Crystal record: SrBiSeS (R3m)

SrBiSeS was built from CaYSeS (R3m) by replacing Y by Bi, then replacing Ca by Sr.

VASP relaxed the cell in r2SCAN, with PBE PAW potentials (S, Se, Sr_sv, Bi_d), a 520 eV cutoff, Gaussian smearing of 0.1 eV. That geometry also served for the hybrid HSE06 (VASP) and RPA@r2SCAN (VASP). A copy was also relaxed with PBEsol (VASP).

Computing times, on virtual CPUs of a shared Intel Xeon server
Method | k-points | One run
r2SCAN (VASP) | 9×9×9 | 3.9 min on 1 CPU
PBEsol (VASP) | 9×9×9 | 91 s on 1 CPU
TPSS (VASP) | 9×9×9 | 4.4 min on 1 CPU
mBEEF (VASP) | 9×9×9 | 3.5 min on 2 CPUs
HSE06 (VASP) | 8×8×8 | 13 min on 16 CPUs
RPA@r2SCAN (VASP) | n/a | 82 min on 16 CPUs
One run is the wall time to compute the 4-atom cell from scratch, at fixed geometry with those k-points, plus any analysis of its bands, orbitals and charges, which differs between methods. HSE06 (VASP) takes its exact exchange from every second k-point along each axis. The RPA's time for a cell covers about twenty starts of its program, on the primitive cell and several k-meshes, which count as one run.

A machine-learned potential finds that this structure, once disturbed, distorts and gains at least 54 meV per atom. The formation energy's elemental references include the S8 molecule. The RPA's numerical error is about 5 meV per atom in a crystal with a clear gap and 15 in one without, or at times three times that, so it doesn't resolve smaller differences. The Fermi velocity is from interpolated bands, which at times puts it 10 to 20% too low. HSE06 tends to make a metal's bands too wide and its moments too large, so a GGA is often nearer to measurement. The density of states is a broadened average over interpolated bands, and can be 20% or more from the value at the Fermi level itself.

Property | r2SCAN | HSE06 | PBEsol | RPA@r2SCAN
Formation energy (eV/atom) | −1.126 | n/a | −1.020 | −1.128
Volume per atom (Å³) | 28.39 | n/a | 27.42 | n/a
Density of states at E_F (states/eV per atom) | 0.51 | 0.41 | 0.52 | n/a
Mean Fermi velocity (10⁵ m/s) | 4.0 | 4.9 | 4.4 | n/a

It has no band gap in r2SCAN. It has none in HSE06 either.

At 0 K, the machine-learned potential PET-OMat-S finds it unstable against strain.

The crystal is trigonal, R3m (No. 160, hexagonal axes), with a = 4.570 Å, c = 18.838 Å. Its sites are S 3a (0, 0, 0.7491); Sr 3a (0, 0, 0.0014); Se 3a (0, 0, 0.2372); Bi 3a (0, 0, 0.4936).